Relaxed structures from a DFT study of Si on Te's site in As2Te3 (C2/m)

They can include metastable forms and reference structures, such as a clean host or a free molecule. Learned potentials proposed many of the starting structures, and made any amorphous part.

A periodic cell (As20SiTe29, charge -2), relaxed in r2SCAN+rVV10:
50
Lattice="-0.8559 0 9.9521 7.3066 -10.0542 0.0239 7.3066 10.0542 0.0239" pbc="T T T"
Si 2.284 -0.003 0.045
Te 5.348 -6.085 0.376
Te 5.394 -2.015 0.434
Te 5.395 2.024 0.433
Te 5.334 6.089 0.376
As 10.352 -0.009 1.057
As 2.815 -1.94 1.446
As 2.822 1.932 1.444
As 10.175 3.914 1.543
As 10.175 -3.932 1.562
Te 7.442 -8.057 2.589
Te 7.44 8.068 2.573
Te 7.456 -4.025 2.807
Te 7.251 -0.002 2.85
Te 7.455 4.019 2.788
Te 10.882 -1.903 3.297
Te 10.88 1.901 3.293
Te 3.674 -4.101 3.559
Te 3.545 -0.001 3.58
Te 3.68 4.1 3.551
As 0.989 0 4.128
As 8.414 1.924 4.247
As 8.466 6.012 4.245
As 8.476 -6.018 4.262
As 8.417 -1.924 4.256
As 5.141 -5.913 5.523
As 5.138 5.926 5.527
As 12.559 -0.005 5.806
As 5.296 -1.966 5.852
As 5.29 1.973 5.855
Te 10.003 0.005 6.474
Te 10.08 -3.97 6.644
Te 10.085 3.968 6.643
Te 2.784 -2.003 6.697
Te 2.778 2.004 6.698
Te 6.193 -8.021 7.232
Te 6.263 -4.068 7.155
Te 6.252 4.077 7.157
Te 6.181 8.018 7.243
Te 6.344 0.004 7.343
As 10.801 -2.139 8.519
As 3.405 -0.003 8.547
As 10.834 2.15 8.503
As 3.562 -3.925 8.694
As 3.553 3.929 8.696
Te 8.311 -2.044 9.636
Te 8.33 2.04 9.623
Te 8.319 -6.159 9.683
Te 8.325 6.157 9.677
Te 13.545 0.004 9.805

A periodic cell (As20SiTe29), relaxed in r2SCAN+rVV10:
50
Lattice="-0.8559 0 9.9521 7.3066 -10.0542 0.0239 7.3066 10.0542 0.0239" pbc="T T T"
Si 2.196 -0.002 0.069
Te 5.392 -6.03 0.323
Te 5.394 6.029 0.323
Te 5.341 -1.975 0.463
Te 5.341 1.977 0.465
As 9.746 -0.001 1.037
As 2.742 -1.927 1.471
As 2.742 1.926 1.466
As 10.22 -4.052 1.556
As 10.216 4.051 1.554
Te 7.426 -8.054 2.599
Te 7.428 8.055 2.605
Te 7.749 0 2.76
Te 7.567 -4.024 2.884
Te 7.567 4.029 2.89
Te 11.14 -2.02 3.304
Te 11.139 2.02 3.304
Te 3.702 -4.017 3.524
Te 3.698 4.017 3.526
Te 3.488 0.003 3.558
As 0.957 0.003 4.151
As 8.499 -6.06 4.294
As 8.506 6.062 4.302
As 8.788 -2.033 4.373
As 8.787 2.031 4.374
As 4.998 -5.882 5.437
As 5.003 5.882 5.441
As 12.473 0 5.725
As 5.297 -1.892 5.88
As 5.299 1.891 5.881
Te 9.986 -0.002 6.497
Te 9.973 -4.003 6.656
Te 2.749 -1.986 6.694
Te 2.753 1.989 6.696
Te 9.966 4.003 6.653
Te 6.097 -7.978 7.147
Te 6.183 -4.046 7.103
Te 6.18 4.043 7.11
Te 6.1 7.98 7.152
Te 6.338 -0.002 7.437
As 10.922 -2.226 8.459
As 10.921 2.228 8.459
As 3.364 -0.001 8.59
As 3.56 -3.832 8.703
As 3.56 3.833 8.706
Te 8.172 -2.17 9.6
Te 8.168 2.17 9.605
Te 8.31 -6.148 9.698
Te 8.31 6.148 9.7
Te 13.478 0.001 9.766

A periodic cell (As20SiTe29, charge +2), relaxed in r2SCAN+rVV10:
50
Lattice="-0.8559 0 9.9521 7.3066 -10.0542 0.0239 7.3066 10.0542 0.0239" pbc="T T T"
Te 5.381 -6.05 0.261
Te 5.384 6.053 0.265
Te 5.428 -2.006 0.426
Te 5.424 2.005 0.429
As 9.907 -0.001 1.148
Si 1.194 -0.007 1.172
As 10.12 -3.896 1.341
As 10.113 3.894 1.336
As 2.595 -2.031 1.593
As 2.581 2.02 1.606
Te 7.724 0 2.618
Te 7.625 -3.992 2.846
Te 7.616 3.992 2.843
Te 7.674 -8.008 3.104
Te 7.686 8.02 3.103
Te 11.117 -1.987 3.157
Te 11.109 1.994 3.157
Te 3.824 -4.098 3.448
Te 3.902 0.001 3.397
Te 3.821 4.097 3.455
As 8.748 -2.016 4.241
As 8.739 2.019 4.24
As 8.737 -5.854 4.48
As 8.744 5.851 4.479
As 1.742 -0.012 4.847
As 4.981 -5.943 5.463
As 4.987 5.945 5.468
As 4.947 -2.118 5.602
As 12.527 -0.004 5.612
As 4.936 2.123 5.601
Te 10.064 0.002 6.491
Te 9.896 -3.924 6.629
Te 2.541 -2.028 6.624
Te 2.541 2.025 6.642
Te 9.887 3.927 6.628
Te 6.104 -4.066 7.009
Te 6.103 4.066 7.012
Te 6.124 -7.989 7.059
Te 6.124 -0.001 7.092
Te 6.13 7.994 7.067
As 10.908 2.095 8.344
As 10.912 -2.096 8.353
As 4.005 0.003 8.636
As 3.582 -3.959 8.796
As 3.576 3.954 8.798
Te 8.245 -2.08 9.494
Te 8.244 2.075 9.489
Te 8.291 -6.127 9.693
Te 13.055 0.014 9.693
Te 8.289 6.132 9.685

A periodic cell (As20SiTe29, charge -1, atomic moments summing to 0.5 μB), relaxed in r2SCAN+rVV10:
50
Lattice="-0.8559 0 9.9521 7.3066 -10.0542 0.0239 7.3066 10.0542 0.0239" pbc="T T T"
Si 2.266 -0.002 0.073
Te 5.357 -6.063 0.381
Te 5.388 -1.995 0.448
Te 5.386 1.997 0.45
Te 5.357 6.064 0.38
As 10.144 0.001 1.185
As 10.15 -3.953 1.496
As 2.807 -1.941 1.478
As 2.803 1.939 1.476
As 10.149 3.954 1.498
Te 7.437 -8.068 2.569
Te 7.442 8.064 2.573
Te 7.43 -0.001 2.703
Te 7.433 -4.029 2.762
Te 7.433 4.03 2.764
Te 10.866 -1.935 3.3
Te 10.864 1.935 3.303
Te 3.644 -4.112 3.583
Te 3.526 0 3.582
Te 3.641 4.112 3.584
As 0.978 -0.001 4.134
As 8.426 -6.009 4.244
As 8.425 -1.968 4.233
As 8.422 1.965 4.233
As 8.431 6.007 4.248
As 5.171 -5.876 5.567
As 5.168 5.878 5.567
As 12.562 -0.002 5.798
As 5.311 -1.952 5.86
As 5.309 1.955 5.86
Te 10.033 -0.001 6.498
Te 10.096 -3.959 6.655
Te 2.787 -2.001 6.685
Te 2.786 2.002 6.687
Te 10.097 3.961 6.657
Te 6.203 -8.014 7.23
Te 6.279 -4.042 7.186
Te 6.274 4.044 7.188
Te 6.203 8.012 7.235
Te 6.347 0.001 7.364
As 10.884 -2.165 8.482
As 10.889 2.167 8.485
As 3.4 0.001 8.553
As 3.578 -3.88 8.697
As 3.576 3.884 8.7
Te 8.298 -2.105 9.582
Te 8.3 2.107 9.583
Te 8.328 -6.18 9.679
Te 8.33 6.18 9.68
Te 13.523 0 9.811

A periodic cell (As20SiTe29, charge +1, atomic moments summing to 0.6 μB), relaxed in r2SCAN+rVV10:
50
Lattice="-0.8559 0 9.9521 7.3066 -10.0542 0.0239 7.3066 10.0542 0.0239" pbc="T T T"
Te 5.371 -6.022 0.331
Te 5.37 6.028 0.325
Te 5.364 -1.971 0.445
Te 5.364 1.97 0.446
As 9.79 0.001 1.073
As 2.767 -1.898 1.427
As 2.767 1.895 1.427
As 10.213 -4.075 1.579
As 10.208 4.076 1.581
Te 7.416 -8.071 2.577
Te 7.416 8.069 2.577
Te 7.758 -0.001 2.735
Te 7.559 -4.017 2.898
Te 7.556 4.018 2.893
Te 11.132 -2.017 3.301
Te 11.12 2.019 3.304
Te 3.485 0 3.539
Te 3.674 -4.021 3.56
Te 3.678 4.02 3.556
As 0.937 -0.001 4.139
As 8.473 -6.08 4.276
As 8.47 6.076 4.276
As 8.775 -2.029 4.37
As 8.763 2.025 4.366
As 5.051 -5.925 5.493
As 5.052 5.927 5.492
As 12.442 0.001 5.745
As 5.322 -1.92 5.849
As 5.319 1.921 5.85
Te 9.942 0.002 6.546
Te 9.981 -4.011 6.65
Te 2.772 -1.993 6.671
Te 2.77 1.995 6.671
Te 9.982 4.011 6.656
Te 6.199 -4.059 7.126
Te 6.195 4.059 7.128
Te 6.093 -8.003 7.179
Te 6.094 8.007 7.179
Te 6.334 0 7.387
As 10.837 -2.224 8.477
As 3.377 -0.002 8.513
As 10.845 2.23 8.485
As 3.591 -3.855 8.706
As 3.593 3.854 8.708
Te 8.174 -2.176 9.635
Te 8.175 2.18 9.638
Te 8.336 -6.148 9.711
Te 8.336 6.146 9.71
Te 13.485 -0.001 9.772
Si 1.359 -0.002 9.95

A periodic cell (As20SiTe29, charge -2), relaxed in r2SCAN+rVV10:
50
Lattice="-0.8559 0 9.9521 7.3066 -10.0542 0.0239 7.3066 10.0542 0.0239" pbc="T T T"
Te 5.336 -6.058 0.329
Te 5.419 -2.015 0.365
Te 12.708 -0.034 0.447
Te 5.46 1.887 0.38
Te 5.314 6.024 0.412
As 10.041 4.074 1.187
As 10.033 -4.025 1.368
As 10.197 0.004 1.463
As 3.023 -1.909 1.691
As 3.135 1.809 1.796
Te 7.393 4.003 2.643
Te 7.422 -0.045 2.704
Te 7.443 -4.074 2.776
Te 7.655 -8.128 2.914
Te 7.546 8.039 2.934
Te 3.659 -4.172 3.347
Te 10.911 -2.028 3.406
Si 3.49 -0.136 3.389
Te 10.887 1.995 3.381
Te 3.743 4.051 3.441
As 8.406 2.02 4.137
As 8.448 -2.045 4.23
As 8.478 5.943 4.227
As 8.544 -6.058 4.288
As 1.38 -0.067 4.552
As 4.877 -1.41 4.981
As 5.173 2.206 5.72
As 5.545 -6.028 5.842
As 12.689 -0.05 5.84
As 5.336 6.006 5.887
Te 2.748 -2.03 6.424
Te 10.307 3.957 6.547
Te 10.176 -0.037 6.584
Te 2.667 2.01 6.585
Te 10.139 -4.044 6.657
Te 6.153 0.028 6.841
Te 6.355 -4.001 7.221
Te 6.361 4.023 7.34
Te 6.373 -8.149 7.355
Te 6.321 8.021 7.377
As 3.735 -4.038 8.513
As 3.468 -0.015 8.531
As 10.911 1.992 8.528
As 10.861 -2.006 8.601
As 3.523 4.001 8.779
Te 8.357 1.901 9.496
Te 8.339 6.005 9.479
Te 8.316 -2.004 9.597
Te 8.336 -6.119 9.744
Te 1.092 -0.02 9.781

A periodic cell (As20SiTe29), relaxed in r2SCAN+rVV10:
50
Lattice="-0.8559 0 9.9521 7.3066 -10.0542 0.0239 7.3066 10.0542 0.0239" pbc="T T T"
Te 5.459 -6.075 0.314
Te 5.407 -1.993 0.262
Te 12.665 -0.049 0.392
Te 5.254 6.034 0.465
Te 5.434 1.919 0.582
As 2.817 -2.186 1.213
As 10.232 3.968 1.31
As 9.95 -4.007 1.442
As 10.148 -0.031 1.44
As 3.047 1.871 1.889
Te 7.456 4.005 2.61
Te 7.483 8.01 2.692
Te 7.487 -8.111 2.843
Te 7.387 -4.009 2.801
Te 7.412 -0.016 2.776
Te 3.642 -3.99 3.371
Te 10.868 -2.041 3.377
Te 10.931 1.986 3.37
Te 3.598 4.151 3.372
Si 3.25 0.432 4.061
As 8.452 5.96 4.144
As 8.445 2.049 4.159
As 8.405 -6.052 4.283
As 8.432 -2.012 4.289
As 0.925 -0.158 4.407
As 4.756 -1.322 5.051
As 5.5 -6.082 5.743
As 5.556 2.242 5.688
As 12.692 -0.096 5.864
As 5.439 6.047 5.967
Te 2.907 1.987 6.132
Te 10.279 4.01 6.523
Te 10.226 -4.098 6.608
Te 2.751 -1.976 6.607
Te 10.167 -0.012 6.588
Te 6.238 0.001 6.864
Te 6.337 -4.024 7.107
Te 6.408 -8.131 7.264
Te 6.457 4.047 7.445
Te 6.322 8.066 7.504
As 3.887 -4.071 8.341
As 3.528 -0.082 8.549
As 10.966 1.992 8.522
As 10.781 -2.019 8.578
As 3.558 3.966 8.946
Te 8.417 5.978 9.507
Te 8.252 -1.948 9.573
Te 8.425 2.007 9.566
Te 1.069 0.013 9.705
Te 8.328 -6.144 9.75

A periodic cell (As20SiTe29, charge -2), relaxed in r2SCAN+rVV10:
50
Lattice="-0.8559 0 9.9521 7.3066 -10.0542 0.0239 7.3066 10.0542 0.0239" pbc="T T T"
Te 5.358 -6.013 0.346
Te 5.357 6.013 0.347
Te 5.468 -2.053 0.378
Te 12.618 -0.002 0.413
Te 5.463 2.054 0.377
As 2.829 -1.889 1.273
As 2.823 1.885 1.27
As 10.051 0.001 1.37
As 10.155 -4.111 1.482
As 10.157 4.109 1.487
Te 7.356 0 2.657
Te 7.464 -7.996 2.815
Te 7.489 -4.136 2.849
Te 7.47 7.99 2.818
Te 7.491 4.136 2.852
Te 3.775 -4.021 3.334
Te 3.605 -0.002 3.332
Te 3.772 4.018 3.331
Te 10.855 -2.017 3.402
Te 10.857 2.013 3.405
As 8.357 -1.994 4.186
As 1.131 -0.002 4.18
As 8.36 1.99 4.186
As 8.689 -6.179 4.378
As 8.694 6.174 4.384
As 5.273 -5.995 5.738
As 5.27 5.99 5.739
As 12.408 -0.002 5.777
As 5.467 -1.825 5.939
As 5.465 1.823 5.939
Te 2.876 -1.989 6.491
Te 2.875 1.986 6.49
Te 10.091 -4.016 6.59
Te 10.097 4.013 6.595
Te 9.936 -0.001 6.651
Te 6.208 -8.065 7.21
Te 6.205 8.057 7.211
Te 6.297 -4.003 7.269
Te 6.297 3.998 7.271
Si 6.342 -0.002 7.403
As 3.509 -4.011 8.439
As 3.507 4.01 8.438
As 10.818 -2.021 8.617
As 4.25 -0.001 8.649
As 10.823 2.018 8.621
Te 1.105 -0.005 9.528
Te 8.331 -6.074 9.565
Te 8.271 -2.045 9.621
Te 8.274 2.047 9.624
Te 8.335 6.069 9.566

A periodic cell (As20SiTe29), relaxed in r2SCAN+rVV10:
50
Lattice="-0.8559 0 9.9521 7.3066 -10.0542 0.0239 7.3066 10.0542 0.0239" pbc="T T T"
Te 5.374 5.998 0.268
Te 5.439 -5.985 0.365
Te 12.703 0.049 0.379
Te 5.398 -2.031 0.495
Te 5.374 2.111 0.497
As 2.693 -2.037 1.336
As 10.146 0.07 1.328
As 2.716 1.877 1.444
As 10.205 4.019 1.417
As 10.124 -4.059 1.474
Te 7.432 0.05 2.643
Te 7.455 4.071 2.68
Te 7.399 8 2.748
Te 7.583 -4.035 2.872
Te 7.454 -7.978 2.957
Te 3.646 -4.02 3.287
Te 3.564 -0.006 3.31
Te 3.773 4.061 3.348
Te 11.042 -1.929 3.357
Te 10.903 2.099 3.37
As 8.541 -1.945 4.151
As 1.105 -0.025 4.236
As 8.409 2.024 4.163
As 8.474 6.013 4.207
As 8.742 -6.122 4.533
As 4.99 1.847 5.663
As 5.257 5.914 5.706
As 5.891 -2.147 5.814
As 12.628 -0.074 5.756
As 5.562 -5.964 5.896
Te 3.332 -1.837 6.329
Te 2.481 2.037 6.513
Te 10.318 4.121 6.543
Te 10.089 -3.987 6.594
Te 10.181 0.067 6.579
Si 5.282 -0.192 7.093
Te 6.152 3.81 7.145
Te 6.32 7.955 7.176
Te 6.341 -8.088 7.295
Te 6.575 -4.076 7.544
As 10.918 1.995 8.526
As 3.434 4.051 8.496
As 3.653 -4.037 8.575
As 10.922 -2.032 8.633
As 3.8 0.008 8.977
Te 8.362 2.004 9.515
Te 8.4 6.048 9.46
Te 8.36 -1.941 9.601
Te 8.265 -6.03 9.675
Te 0.842 0.009 9.712

A periodic cell (As20SiTe29, charge +2), relaxed in r2SCAN+rVV10:
50
Lattice="-0.8559 0 9.9521 7.3066 -10.0542 0.0239 7.3066 10.0542 0.0239" pbc="T T T"
Te 5.263 6.054 0.304
Te 5.398 -6.124 0.408
Te 12.609 0.03 0.404
Te 5.53 2.233 0.452
Te 5.769 -2.339 0.814
As 9.975 -3.938 1.436
As 3.004 -2.204 1.373
As 10.052 0.036 1.431
As 10.13 3.937 1.415
As 2.953 1.979 1.453
Te 7.547 8.014 2.532
Te 7.361 0.074 2.655
Te 7.419 4.057 2.666
Te 7.556 -8.069 2.759
Te 7.381 -4.024 2.797
Te 3.619 -4.035 3.313
Te 3.67 0.001 3.31
Te 3.727 4.068 3.333
Te 10.862 -1.941 3.361
Te 10.817 2.096 3.478
As 1.196 -0.061 4.136
As 8.336 -1.934 4.158
As 8.318 2.04 4.228
As 8.388 6.069 4.152
As 8.677 -6.289 4.481
As 4.801 1.987 5.629
As 5.285 6.013 5.729
As 12.733 -0.041 5.814
As 5.583 -6.002 5.873
As 5.741 -2.108 5.905
Te 3.149 -1.87 6.352
Te 2.283 2.087 6.429
Te 10.229 0.039 6.531
Te 10.075 -3.933 6.553
Te 10.355 4.16 6.572
Si 4.897 -0.13 6.992
Te 6.112 3.883 7.105
Te 6.313 7.996 7.309
Te 6.357 -8.106 7.372
Te 6.564 -4.106 7.524
As 3.387 4.264 8.461
As 3.724 -4.217 8.621
As 10.868 -1.935 8.591
As 10.871 1.938 8.556
As 4.191 -0.097 9.295
Te 1.608 0.025 9.31
Te 8.327 2.036 9.531
Te 8.475 5.979 9.533
Te 8.309 -1.867 9.58
Te 8.25 -5.989 9.667

A periodic cell (As20SiTe29, charge -1, atomic moments summing to 0.5 μB), relaxed in r2SCAN+rVV10:
50
Lattice="-0.8559 0 9.9521 7.3066 -10.0542 0.0239 7.3066 10.0542 0.0239" pbc="T T T"
Te 5.507 -5.966 0.31
Te 12.614 0.022 0.304
Te 5.374 5.97 0.408
Te 5.46 -1.94 0.483
Te 5.385 2.049 0.54
As 2.814 -1.847 1.228
As 9.991 -0.085 1.166
As 10.292 4.318 1.254
As 2.77 1.861 1.365
As 10.164 -4.217 1.487
Te 7.313 -8.038 2.716
Te 7.321 8.016 2.651
Te 7.437 -4.059 2.834
Te 7.508 0.076 2.89
Te 7.46 4.054 2.868
Te 3.619 -4.013 3.276
Te 11.011 -2.017 3.417
Te 3.465 -0.035 3.446
Te 3.57 3.964 3.447
Te 11.131 2.019 3.52
As 0.937 -0.048 4.149
As 8.432 6.136 4.205
As 8.372 -6.098 4.271
As 8.533 -2.001 4.252
As 8.573 2.11 4.34
As 4.898 -6.354 5.351
As 12.261 -0.141 5.568
As 5.201 5.952 5.715
As 5.952 -1.701 6.109
As 5.713 1.886 6.053
Te 3.345 -1.893 6.49
Te 3.107 1.956 6.559
Te 9.993 4.148 6.642
Te 10.059 -4.093 6.673
Te 9.897 -0.058 6.689
Te 5.98 -8.117 7.062
Te 6.112 8.004 7.15
Te 6.471 -3.989 7.312
Te 6.324 4.1 7.374
Si 6.326 0.199 7.752
As 3.93 -3.887 8.42
As 10.796 1.906 8.43
As 10.872 -2.139 8.621
As 3.588 3.931 8.554
As 4.037 0.079 8.676
Te 8.056 1.75 9.401
Te 1.043 0.046 9.497
Te 8.473 6.137 9.492
Te 8.331 -6.108 9.626
Te 8.233 -2.113 9.64

A periodic cell (As20SiTe29, charge +1, atomic moments summing to 0.6 μB), relaxed in r2SCAN+rVV10:
50
Lattice="-0.8559 0 9.9521 7.3066 -10.0542 0.0239 7.3066 10.0542 0.0239" pbc="T T T"
Te 5.341 6.03 0.271
Te 5.432 -6.047 0.378
Te 12.712 0.046 0.365
Te 5.443 2.129 0.494
Te 5.554 -2.15 0.613
As 2.811 -2.125 1.373
As 10.146 0.064 1.378
As 10.17 3.983 1.388
As 10.021 -3.994 1.454
As 2.818 1.921 1.481
Te 7.446 0.063 2.626
Te 7.48 8.013 2.621
Te 7.431 4.052 2.653
Te 7.518 -3.995 2.826
Te 7.527 -8.028 2.882
Te 3.609 -4.031 3.303
Te 3.613 -0.025 3.316
Te 3.754 4.065 3.344
Te 10.98 -1.931 3.357
Te 10.876 2.104 3.409
As 8.472 -1.928 4.157
As 1.155 -0.052 4.205
As 8.377 2.035 4.173
As 8.416 6.038 4.164
As 8.749 -6.24 4.57
As 4.88 1.91 5.644
As 12.651 -0.07 5.746
As 5.259 5.953 5.689
As 5.583 -5.97 5.888
As 5.809 -2.126 5.876
Te 3.244 -1.837 6.367
Te 2.364 2.046 6.468
Te 10.338 4.146 6.548
Te 10.073 -3.977 6.587
Te 10.191 0.055 6.568
Si 5.099 -0.15 7.072
Te 6.124 3.839 7.109
Te 6.313 7.967 7.19
Te 6.34 -8.11 7.297
Te 6.565 -4.081 7.553
As 10.911 1.967 8.526
As 3.425 4.199 8.494
As 3.684 -4.121 8.595
As 10.916 -1.974 8.625
As 3.923 -0.057 9.169
Te 8.367 2.009 9.52
Te 8.426 6.015 9.478
Te 8.358 -1.899 9.596
Te 1.091 0.003 9.597
Te 8.264 -6.001 9.681

A periodic cell (As20SiTe29, charge -2), relaxed in r2SCAN+rVV10:
50
Lattice="-0.8559 0 9.9521 7.3066 -10.0542 0.0239 7.3066 10.0542 0.0239" pbc="T T T"
Te 5.3 -6.056 0.342
Te 5.39 -2.028 0.389
Te 5.429 1.883 0.374
Te 5.316 6.019 0.426
Te 12.679 -0.022 0.469
As 10.002 4.073 1.233
As 10.047 -4.039 1.397
As 10.155 -0.002 1.463
As 2.995 -1.918 1.694
As 3.068 1.806 1.815
Te 7.354 4.019 2.641
Te 7.368 -0.05 2.668
Te 7.428 -4.081 2.766
Te 7.638 -8.124 2.909
Te 7.506 8.048 2.959
Te 3.624 -4.186 3.333
Te 10.867 -2.018 3.427
Si 3.458 -0.149 3.387
Te 10.826 2 3.391
Te 3.71 4.041 3.451
As 8.335 2.016 4.119
As 8.393 -2.041 4.216
As 8.457 5.965 4.25
As 8.509 -6.059 4.292
As 1.365 -0.121 4.588
As 4.872 -1.414 4.96
As 5.203 2.198 5.74
As 5.567 -6.046 5.867
As 12.75 -0.036 5.875
As 5.372 5.999 5.91
Te 2.71 -2.045 6.348
Te 10.319 3.943 6.533
Te 10.164 -4.038 6.648
Te 10.224 -0.037 6.567
Te 2.697 2.009 6.591
Te 6.154 0.003 6.834
Te 6.343 -3.998 7.229
Te 6.403 -8.139 7.412
Te 6.388 4.019 7.373
Te 6.359 8.017 7.401
As 3.703 -4.087 8.53
As 10.879 1.971 8.532
As 10.859 -2.006 8.617
As 3.469 0.02 8.581
As 3.505 4.005 8.758
Te 8.328 1.882 9.476
Te 8.317 5.992 9.48
Te 8.322 -2.018 9.602
Te 8.326 -6.096 9.729
Te 1.067 -0.019 9.784

A periodic cell (As20SiTe29, charge -2), relaxed in r2SCAN+rVV10:
50
Lattice="-0.8559 0 9.9521 7.3066 -10.0542 0.0239 7.3066 10.0542 0.0239" pbc="T T T"
Te 5.597 -1.956 0.348
Te 5.589 1.978 0.36
Te 5.422 -6.058 0.466
Te 5.413 6.073 0.478
Te 12.729 0.002 0.619
As 10.131 -4.053 1.35
As 10.143 4.07 1.339
As 3.082 -1.893 1.409
As 3.074 1.927 1.405
As 10.215 0.011 1.601
Te 7.425 -4.08 2.76
Te 7.357 0.009 2.786
Te 7.434 4.097 2.762
Te 7.643 -8.109 2.971
Te 7.648 8.119 2.971
Te 3.751 -4.091 3.509
Te 10.839 -1.999 3.526
Te 10.847 2.009 3.529
Te 3.743 4.102 3.509
Si 3.612 0.006 3.578
As 8.551 -6.024 4.314
As 8.344 -2.053 4.254
As 8.351 2.069 4.253
As 8.559 6.036 4.314
As 1.369 0.007 4.575
As 4.743 -1.721 4.966
As 4.748 1.733 4.968
As 5.438 -6.047 5.895
As 12.647 0.005 5.901
As 5.456 6.066 5.901
Te 2.73 -2.03 6.61
Te 2.731 2.04 6.606
Te 10.272 -3.979 6.732
Te 10.157 0.001 6.721
Te 10.254 3.988 6.732
Te 6.092 0.007 6.794
Te 6.368 -4.046 7.287
Te 6.372 4.064 7.303
Te 6.326 -8.107 7.417
Te 6.326 8.122 7.427
As 3.83 0.011 8.269
As 3.912 -4.008 8.601
As 3.913 4.034 8.612
As 10.936 -1.98 8.674
As 10.937 1.998 8.669
Te 8.452 -6.129 9.708
Te 8.37 -1.992 9.656
Te 1.194 0.009 9.725
Te 8.365 2.005 9.653
Te 8.46 6.145 9.714

A periodic cell (As40SiTe59), relaxed in r2SCAN+rVV10:
100
Lattice="-14.6132 0 -0.0479 -6.4507 10.0542 -9.9761 -6.4507 -10.0542 -9.9761" pbc="T T T"
Te -14.804 -0.023 -19.605
As -17.341 0.029 -18.537
Te -12.661 -2.114 -17.117
Te -19.968 -0.016 -17.068
Te -12.65 2.028 -17.072
Te -16.439 -2.041 -16.6
Te -16.402 2.007 -16.614
Si -24.247 0.447 -15.946
As -11.545 -4.094 -15.573
As -18.866 2.014 -15.62
As -11.551 4.058 -15.567
As -18.859 -2.021 -15.516
As -11.957 -0.123 -15.473
As -22.8 -1.354 -14.957
As -22.068 2.267 -14.406
As -15.068 3.991 -14.366
As -15.116 -4.081 -14.341
As -15.07 -0.027 -14.342
Te -10.043 1.964 -13.743
Te -10.259 -1.986 -13.383
Te -17.533 -0.001 -13.368
Te -10.146 -6.046 -13.331
Te -17.566 -4.099 -13.309
Te -17.513 4.037 -13.337
Te -10.222 6.026 -13.332
Te -21.343 0.029 -13.138
Te -13.991 -6.062 -12.862
Te -21.276 -4.062 -12.908
Te -13.979 1.991 -12.86
Te -14.043 -2.063 -12.822
Te -21.209 4.165 -12.772
Te -13.994 6.006 -12.844
As -9.102 -4.032 -11.511
As -9.288 -8.025 -11.402
As -16.652 -2.057 -11.42
As -9.321 -0.063 -11.44
As -16.624 1.978 -11.398
As -16.542 6.002 -11.429
As -9.371 8.083 -11.367
As -16.658 -6.124 -11.314
As -9.291 4.083 -11.221
Te -11.826 -4.035 -10.352
Te -19.201 -2.012 -10.375
Te -11.83 -8.036 -10.323
Te -19.152 -6.132 -10.264
Te -11.832 -0.013 -10.345
Te -19.158 2 -10.349
Te -11.835 3.983 -10.28
Te -19.112 6.052 -10.284
Te -11.878 8.042 -10.274
Te -8.309 -6.009 -9.667
Te -15.693 -4.027 -9.668
Te -8.318 -1.982 -9.722
Te -15.667 -0.032 -9.689
Te -15.615 3.973 -9.669
Te -8.333 1.981 -9.648
Te -8.377 6.019 -9.606
Te -15.621 8.008 -9.633
Te -15.594 -8.098 -9.546
As -18.262 -4.056 -8.673
As -18.195 7.954 -8.651
As -10.856 -5.985 -8.632
As -10.883 -2.084 -8.645
As -18.206 -0.052 -8.61
As -10.865 1.952 -8.548
As -18.129 3.969 -8.544
As -10.955 6.041 -8.481
As -18.041 -8.144 -8.227
Te -13.474 -6.016 -7.152
Te -6.221 -4.006 -7.098
Te -13.467 -2.022 -7.143
Te -6.197 -0.021 -7.099
Te -13.466 1.961 -7.105
Te -6.17 3.972 -7.123
Te -13.478 6.001 -7.053
Te -17.25 -5.943 -6.687
Te -9.945 -4.014 -6.671
Te -17.281 -2.018 -6.67
Te -17.276 1.964 -6.676
Te -9.929 -0.023 -6.608
Te -9.966 3.991 -6.607
Te -17.263 5.975 -6.641
As -12.388 -4.022 -5.635
As -5.102 -2.025 -5.589
As -12.376 -0.042 -5.602
As -5.103 1.976 -5.603
As -12.388 3.954 -5.545
As -15.912 -3.952 -4.353
As -8.625 -1.992 -4.379
As -15.912 -0.011 -4.39
As -8.65 1.981 -4.371
As -15.815 4.029 -4.378
Te -11.051 -2.016 -3.335
Te -3.76 0.002 -3.331
Te -11.092 1.965 -3.328
Te -7.525 -0.006 -2.872
Te -14.832 1.958 -2.871
Te -14.851 -1.976 -2.848
As -10.147 -0.011 -1.324
Te -12.656 0.008 -0.228
